Computed properties of TiW6 (C2/m)

The starting structure is that of W (Im-3m), with 1/7 of the W replaced by Ti in one ordered arrangement.

Method
The geometry is from PBEsol (VASP, 450 eV cutoff) under symmetry constraints. Values from the machine-learned potential SevenNet-l3i5 follow a separate relaxation.

Computing times, on virtual CPUs of a shared Intel Xeon server
Method | k-points | One run
PBEsol (VASP) | 13×8×8 | 3 min on 4 CPUs
r2SCAN (VASP) | 13×8×8 | 6.3 min on 2 CPUs
SevenNet-l3i5 | n/a | under 1 s on 1 CPU
One run is the wall time to compute the 7-atom cell from scratch, at fixed geometry with those k-points, plus any analysis of its bands, orbitals and charges, which differs between methods.

The density of states is a broadened average over interpolated bands, and can be 20% or more from the value at the Fermi level itself.

Structure
{"space_group": "C2/m (No. 12)", "abc_angstrom": [18.043, 4.448, 2.744], "angles": [90, 96.03, 90], "sites": [["Ti", "2a", 0, 0, 0], ["W", "4i", 0.1427, 0, 0.4351], ["W", "4i", 0.7151, 0, 0.1434], ["W", "4i", 0.4286, 0, 0.2934]]}

Properties
Property | Method and value
Formation energy (eV/atom) | PBEsol gives −0.068, SevenNet-l3i5 gives −0.030
Volume per atom (Å³) | PBEsol gives 15.64, SevenNet-l3i5 gives 16.25
Bulk modulus (GPa) | SevenNet-l3i5 gives 270
Density of states at E_F (states/eV per atom) | PBEsol gives 0.48

It has no band gap in PBEsol, and the states at the Fermi level are mainly W d and Ti d.

Stability
At 0 K, SevenNet-l3i5 finds no imaginary vibration in a supercell of 56 atoms.